Computed properties of HfNb2Cu (P4/mmm)

This crystal was modelled from HfZr2Cu (P4/mmm) by replacing Zr by Nb.

Method
PBEsol: plane-wave DFT (VASP), gave the structure
HSE06: hybrid DFT (VASP), at the PBEsol geometry
PET-OMat-S: machine-learned potential, relaxed for itself
r2SCAN: meta-GGA DFT (GPAW), relaxed for itself

Computing times, on virtual CPUs of a shared Intel Xeon server
Method | k-points | One run
PBEsol (VASP) | 11×11×5 | not given
r2SCAN (GPAW) | 11×11×5 | 1.8 min on 2 CPUs
MS-PBEl (VASP) | 11×11×5 | not given
HSE06 (VASP) | 10×10×4 | not given
RPA@PBEsol (VASP) | n/a | not given
PET-OMat-S | n/a | under 1 s on 1 CPU
One run is the wall time to compute the 4-atom cell from scratch, at fixed geometry with those k-points, plus any analysis of its bands, orbitals and charges, which differs between methods. HSE06 (VASP) takes its exact exchange from every second k-point along each axis. The RPA's time for a cell covers about twenty starts of its program, on the primitive cell and several k-meshes, which count as one run.

PBEsol: This metal's shear constants change too much with the k-mesh or smearing to give. The Fermi velocity is from interpolated bands, which at times puts it 10 to 20% too low. HSE06 tends to make a metal's bands too wide and its moments too large, so a GGA is often nearer to measurement. The density of states is a broadened average over interpolated bands, and can be 20% or more from the value at the Fermi level itself.

Structure
The crystal is tetragonal (P4/mmm). Its primitive cell in fractional coordinates:
a, b, c = 2.819, 2.819, 8.533 Å; α, β, γ = 90°, 90°, 90°
Cu 0 0 0.5
Nb 0.5 0.5 0.2786
Nb 0.5 0.5 0.7214
Hf 0 0 0

Properties
Property | PBEsol | HSE06 | PET-OMat-S | r2SCAN
Formation energy (eV/atom) | 0.110 | n/a | 0.106 | 0.109
Volume per atom (Å³) | 16.95 | n/a | 17.75 | 17.50
Bulk modulus (GPa) | 155 | n/a | n/a | 151
Density of states at E_F (states/eV per atom) | 0.90 | 0.55 | n/a | 0.83
Highest phonon at Γ (cm⁻¹) | 210 | n/a | 199 | 202
Mean Fermi velocity (10⁵ m/s) | 2.8 | 4.8 | n/a | 3.0

It has no band gap in PBEsol, and the states at the Fermi level are mainly Nb d and Hf d. It has none in HSE06 either. With 15×15×6 k-points in place of 11×11×5, PBEsol gives a mean Fermi velocity of 3.3 × 10⁵ m/s.

Stability
At 0 K, PBEsol finds no imaginary vibration at the zone centre, though PET-OMat-S finds almost no stiffness against one strain. In PBEsol it is unstable against its elements. The RPA's numerical error is about 5 meV per atom in a crystal with a clear gap and 15 in one without (40 in a magnetic metal), or at times three times that, so it doesn't resolve smaller differences. In RPA@PBEsol (VASP), at the PBEsol geometry and so with some strain energy, this crystal's formation energy from the elements is 0.109 eV/atom.